Crystal record: Sr3Ga (Fm-3m)

The starting structure is that of Sr3In (Fm-3m), with In replaced by Ga.

Structure relaxed by PBEsol in the program VASP. Relaxed separately: the machine-learned potential SevenNet-l3i5, r2SCAN (GPAW) and LDA (GPAW).

Computing times, on virtual CPUs of a shared Intel Xeon server
Method | k-points | One run
PBEsol (VASP) | 9×9×9 | not given
LDA (GPAW) | 9×9×9 | 44 s on 2 CPUs
r2SCAN (GPAW) | 9×9×9 | 2.6 min on 2 CPUs
SevenNet-l3i5 | n/a | under 1 s on 1 CPU
One run is the wall time to compute the 4-atom cell from scratch, at fixed geometry with those k-points, plus any analysis of its bands, orbitals and charges, which differs between methods.

The Fermi velocity is from interpolated bands, which at times puts it 10 to 20% too low. The density of states is a broadened average over interpolated bands, and can be 20% or more from the value at the Fermi level itself.

The crystal is cubic (Fm-3m). Its primitive cell in JSON:
{"lattice_angstrom": [[0.0, 4.1608, 4.1608], [4.1608, 0.0, 4.1608], [4.1608, 4.1608, 0.0]], "species": ["Ga", "Sr", "Sr", "Sr"], "fractional": [[0.0, 0.0, 0.0], [0.75, 0.75, 0.75], [0.5, 0.5, 0.5], [0.25, 0.25, 0.25]]}

Property | PBEsol | SevenNet-l3i5 | r2SCAN | LDA
Formation energy (eV/atom) | −0.010 | −0.019 | 0.005 | −0.032
Volume per atom (Å³) | 36.02 | 37.45 | 37.77 | 33.85
Density of states at E_F (states/eV per atom) | 0.82 | n/a | 0.73 | 0.82
Highest phonon at Γ (cm⁻¹) | n/a | 102 | n/a | 120
Mean Fermi velocity (10⁵ m/s) | 3.4 | n/a | 3.9 | 3.3

It has no band gap in PBEsol, and the states at the Fermi level are mainly Sr d.

At 0 K, PBEsol in the program Quantum ESPRESSO finds no imaginary vibration at the zone centre, though SevenNet-l3i5 finds almost no stiffness against one strain.